Relaxed structures: Co5Pd3

Hydrostatic pressure was applied to Co5Pd3. The atoms and the lattice relaxed at each pressure.

Co5Pd3 (R3m), at 2.5 GPa, spin-polarized, relaxed in r2SCAN:
{"group": "R3m", "cell": {"a": 2.616, "c": 50.336}, "sites": [["Co", "3a", 0, 0, 0.2494], ["Co", "3a", 0, 0, 0.3732], ["Co", "3a", 0, 0, 0.5051], ["Co", "3a", 0, 0, 0.6207], ["Co", "3a", 0, 0, 0.8767], ["Pd", "3a", 0, 0, 0.1294], ["Pd", "3a", 0, 0, 0.7485], ["Pd", "3a", 0, 0, 0.9971]]}

Co5Pd3 (R3m), at 2.5 GPa, spin-polarized, relaxed in PBEsol:
{"group": "R3m", "cell": {"a": 2.594, "c": 49.765}, "sites": [["Co", "3a", 0, 0, 0.2493], ["Co", "3a", 0, 0, 0.3732], ["Co", "3a", 0, 0, 0.5054], ["Co", "3a", 0, 0, 0.6205], ["Co", "3a", 0, 0, 0.8767], ["Pd", "3a", 0, 0, 0.1294], ["Pd", "3a", 0, 0, 0.7485], ["Pd", "3a", 0, 0, 0.9971]]}

Co5Pd3 (R3m), at 5 GPa, spin-polarized, relaxed in r2SCAN:
{"group": "R3m", "cell": {"a": 2.606, "c": 50.137}, "sites": [["Co", "3a", 0, 0, 0.1233], ["Co", "3a", 0, 0, 0.3793], ["Co", "3a", 0, 0, 0.4949], ["Co", "3a", 0, 0, 0.6268], ["Co", "3a", 0, 0, 0.7506], ["Pd", "3a", 0, 0, 0.0029], ["Pd", "3a", 0, 0, 0.2515], ["Pd", "3a", 0, 0, 0.8706]]}

Co5Pd3 (R3m), at 5 GPa, spin-polarized, relaxed in PBEsol:
{"group": "R3m", "cell": {"a": 2.585, "c": 49.59}, "sites": [["Co", "3a", 0, 0, 0.2493], ["Co", "3a", 0, 0, 0.3732], ["Co", "3a", 0, 0, 0.5054], ["Co", "3a", 0, 0, 0.6206], ["Co", "3a", 0, 0, 0.8767], ["Pd", "3a", 0, 0, 0.1293], ["Pd", "3a", 0, 0, 0.7485], ["Pd", "3a", 0, 0, 0.9971]]}

Co5Pd3 (R3m), at 10 GPa, spin-polarized, relaxed in r2SCAN:
{"group": "R3m", "cell": {"a": 2.586, "c": 49.772}, "sites": [["Co", "3a", 0, 0, 0.2493], ["Co", "3a", 0, 0, 0.3732], ["Co", "3a", 0, 0, 0.5051], ["Co", "3a", 0, 0, 0.6207], ["Co", "3a", 0, 0, 0.8767], ["Pd", "3a", 0, 0, 0.1293], ["Pd", "3a", 0, 0, 0.7486], ["Pd", "3a", 0, 0, 0.9971]]}

Co5Pd3 (R3m), at 10 GPa, spin-polarized, relaxed in PBEsol:
{"group": "R3m", "cell": {"a": 2.568, "c": 49.252}, "sites": [["Co", "3a", 0, 0, 0.2492], ["Co", "3a", 0, 0, 0.3732], ["Co", "3a", 0, 0, 0.5054], ["Co", "3a", 0, 0, 0.6206], ["Co", "3a", 0, 0, 0.8767], ["Pd", "3a", 0, 0, 0.1293], ["Pd", "3a", 0, 0, 0.7485], ["Pd", "3a", 0, 0, 0.9971]]}
